Relaxed structures: GaBiSe2Te

Biaxial strain was applied to GaBiSe2Te in the (0001) plane. Positive strain is tensile. Indices refer to the conventional cell of the ordered crystal (P3m1). The atoms and the rest of the lattice relaxed, so that the only stress is the imposed one.

GaBiSe2Te (P3m1), relaxed in LDA (GPAW):
{"group": "P3m1", "cell": {"a": 3.915, "c": 9.521}, "sites": [["Bi", "1c", "2/3", "1/3", 0.1794], ["Ga", "1b", "1/3", "2/3", 0.8015], ["Se", "1a", 0, 0, 0.9667], ["Se", "1c", "2/3", "1/3", 0.6737], ["Te", "1b", "1/3", "2/3", 0.3787]]}

GaBiSe2Te (P3m1), -0.8% biaxial strain in the (0001) plane, relaxed in r2SCAN+D3(BJ) (VASP):
{"group": "P3m1", "cell": {"a": 3.932, "c": 9.923}, "sites": [["Bi", "1c", "2/3", "1/3", 0.1765], ["Ga", "1b", "1/3", "2/3", 0.8041], ["Se", "1a", 0, 0, 0.9673], ["Se", "1c", "2/3", "1/3", 0.6831], ["Te", "1b", "1/3", "2/3", 0.369]]}

GaBiSe2Te (P3m1), -0.8% biaxial strain in the (0001) plane, relaxed in rev-vdW-DF2 (VASP):
{"group": "P3m1", "cell": {"a": 3.963, "c": 9.864}, "sites": [["Bi", "1c", "2/3", "1/3", 0.1782], ["Ga", "1b", "1/3", "2/3", 0.8022], ["Se", "1a", 0, 0, 0.9682], ["Se", "1c", "2/3", "1/3", 0.6772], ["Te", "1b", "1/3", "2/3", 0.3742]]}

GaBiSe2Te (P3m1), -0.8% biaxial strain in the (0001) plane, relaxed in LDA (GPAW):
{"group": "P3m1", "cell": {"a": 3.884, "c": 9.577}, "sites": [["Bi", "1c", "2/3", "1/3", 0.1798], ["Ga", "1b", "1/3", "2/3", 0.8015], ["Se", "1a", 0, 0, 0.9661], ["Se", "1c", "2/3", "1/3", 0.6731], ["Te", "1b", "1/3", "2/3", 0.3795]]}

GaBiSe2Te (P3m1), +0.8% biaxial strain in the (0001) plane, relaxed in r2SCAN+D3(BJ) (VASP):
{"group": "P3m1", "cell": {"a": 3.996, "c": 9.807}, "sites": [["Bi", "1c", "2/3", "1/3", 0.1759], ["Ga", "1b", "1/3", "2/3", 0.8038], ["Se", "1a", 0, 0, 0.9685], ["Se", "1c", "2/3", "1/3", 0.684], ["Te", "1b", "1/3", "2/3", 0.3677]]}

GaBiSe2Te (P3m1), +0.8% biaxial strain in the (0001) plane, relaxed in rev-vdW-DF2 (VASP):
{"group": "P3m1", "cell": {"a": 4.027, "c": 9.745}, "sites": [["Bi", "1c", "2/3", "1/3", 0.1776], ["Ga", "1b", "1/3", "2/3", 0.8019], ["Se", "1a", 0, 0, 0.9695], ["Se", "1c", "2/3", "1/3", 0.678], ["Te", "1b", "1/3", "2/3", 0.373]]}

GaBiSe2Te (P3m1), +0.8% biaxial strain in the (0001) plane, relaxed in LDA (GPAW):
{"group": "P3m1", "cell": {"a": 3.947, "c": 9.459}, "sites": [["Bi", "1c", "2/3", "1/3", 0.179], ["Ga", "1b", "1/3", "2/3", 0.8014], ["Se", "1a", 0, 0, 0.9673], ["Se", "1c", "2/3", "1/3", 0.6743], ["Te", "1b", "1/3", "2/3", 0.378]]}

GaBiSe2Te (P3m1), +1.6% biaxial strain in the (0001) plane, relaxed in r2SCAN+D3(BJ) (VASP):
{"group": "P3m1", "cell": {"a": 4.027, "c": 9.748}, "sites": [["Bi", "1c", "2/3", "1/3", 0.1756], ["Ga", "1b", "1/3", "2/3", 0.8037], ["Se", "1a", 0, 0, 0.9691], ["Se", "1c", "2/3", "1/3", 0.6846], ["Te", "1b", "1/3", "2/3", 0.367]]}

GaBiSe2Te (P3m1), +1.6% biaxial strain in the (0001) plane, relaxed in rev-vdW-DF2 (VASP):
{"group": "P3m1", "cell": {"a": 4.058, "c": 9.681}, "sites": [["Bi", "1c", "2/3", "1/3", 0.1774], ["Ga", "1b", "1/3", "2/3", 0.8017], ["Se", "1a", 0, 0, 0.9701], ["Se", "1c", "2/3", "1/3", 0.6782], ["Te", "1b", "1/3", "2/3", 0.3726]]}

GaBiSe2Te (P3m1), +1.6% biaxial strain in the (0001) plane, relaxed in LDA (GPAW):
{"group": "P3m1", "cell": {"a": 3.978, "c": 9.396}, "sites": [["Bi", "1c", "2/3", "1/3", 0.1786], ["Ga", "1b", "1/3", "2/3", 0.8013], ["Se", "1a", 0, 0, 0.9679], ["Se", "1c", "2/3", "1/3", 0.6749], ["Te", "1b", "1/3", "2/3", 0.3774]]}

GaBiSe2Te (P3m1), +1.6% biaxial strain in the (0001) plane, other dimensions held, relaxed in r2SCAN+D3(BJ) (VASP):
{"group": "P3m1", "cell": {"a": 4.027, "c": 9.869}, "sites": [["Bi", "1c", "2/3", "1/3", 0.1742], ["Ga", "1b", "1/3", "2/3", 0.8052], ["Se", "1a", 0, 0, 0.9695], ["Se", "1c", "2/3", "1/3", 0.6874], ["Te", "1b", "1/3", "2/3", 0.3637]]}

GaBiSe2Te (P3m1), +1.6% biaxial strain in the (0001) plane, other dimensions held, relaxed in rev-vdW-DF2 (VASP):
{"group": "P3m1", "cell": {"a": 4.058, "c": 9.798}, "sites": [["Bi", "1c", "2/3", "1/3", 0.1762], ["Ga", "1b", "1/3", "2/3", 0.8029], ["Se", "1a", 0, 0, 0.9706], ["Se", "1c", "2/3", "1/3", 0.6809], ["Te", "1b", "1/3", "2/3", 0.3695]]}

GaBiSe2Te (P3m1), +1.6% biaxial strain in the (0001) plane, other dimensions held, relaxed in LDA (GPAW):
{"group": "P3m1", "cell": {"a": 3.978, "c": 9.52}, "sites": [["Bi", "1c", "2/3", "1/3", 0.1774], ["Ga", "1b", "1/3", "2/3", 0.8024], ["Se", "1a", 0, 0, 0.9684], ["Se", "1c", "2/3", "1/3", 0.6777], ["Te", "1b", "1/3", "2/3", 0.3741]]}
